Ru4Zn3Sn (I4/mmm)

This crystal was modelled from Rh4Zn3Sb (I4/mmm) by replacing Sb by Sn, then replacing Rh by Ru.

We optimised the atoms and lattice with plane-wave r2SCAN in our DFT code, keeping the symmetry. For comparison we relaxed it with the hybrid HSE06 (our DFT code), the machine-learned potential SevenNet-0 and LDA (our DFT code).

Computing times, on virtual CPUs of a shared AMD EPYC server
Method | k-points | One run
r2SCAN (our DFT code) | 8×8×8 | 61 s on 1 CPU
r2SCAN (VASP) | 8×8×8 | not given
LDA (our DFT code) | 8×8×8 | 22 s on 1 CPU
r2SCAN+rVV10 (our DFT code) | 8×8×8 | 31 s on 1 CPU
SCAN+rVV10 (VASP) | 8×8×8 | not given
HSE06 (our DFT code) | 7×7×7 | 79 s on 6 CPUs
SevenNet-0 | n/a | under 1 s on 1 CPU
One run is the wall time to compute the 8-atom cell from scratch, at fixed geometry with those k-points, plus any analysis of its bands, orbitals and charges, which differs between methods.

HSE06 tends to make a metal's bands too wide and its moments too large, so a GGA is often nearer to measurement. The density of states is a broadened average over interpolated bands, and can be 20% or more from the value at the Fermi level itself.

data_Ru4Zn3Sn
_symmetry_space_group_name_H-M 'I4/mmm'
_symmetry_Int_Tables_number 139
_cell_length_a 4.324
_cell_length_b 4.324
_cell_length_c 12.113
_cell_angle_alpha 90
_cell_angle_beta 90
_cell_angle_gamma 90
loop_
_atom_site_label
_atom_site_fract_x
_atom_site_fract_y
_atom_site_fract_z
Zn1 0 0 0
Zn2 0 0 0.2464
Ru1 0 0.5 0.1302
Sn1 0 0 0.5

Property | Method and value
Formation energy (eV/atom) | r2SCAN gives 0.059, HSE06 gives 0.045, SevenNet-0 gives −0.043, LDA gives 0.078
Volume per atom (Å³) | r2SCAN gives 14.16, HSE06 gives 14.13, SevenNet-0 gives 14.71, LDA gives 13.63
Bulk modulus (GPa) | HSE06 gives 203, SevenNet-0 gives 176, LDA gives 225
Density of states at E_F (states/eV per atom) | r2SCAN gives 1.34, HSE06 gives 0.88, LDA gives 1.34
Shear modulus (GPa) | HSE06 gives 79, SevenNet-0 gives 36, LDA gives 81
Debye temperature from elasticity (K) | HSE06 gives 378, SevenNet-0 gives 260, LDA gives 381

It has no band gap in r2SCAN, and the states at the Fermi level are mainly Ru d. It has none in HSE06 either.

At 0 K, LDA finds no imaginary vibration at the zone centre, though SevenNet-0 finds it unstable, with imaginary vibration in a supercell of 64 atoms (down to 74i cm⁻¹). In r2SCAN it is unstable against its elements.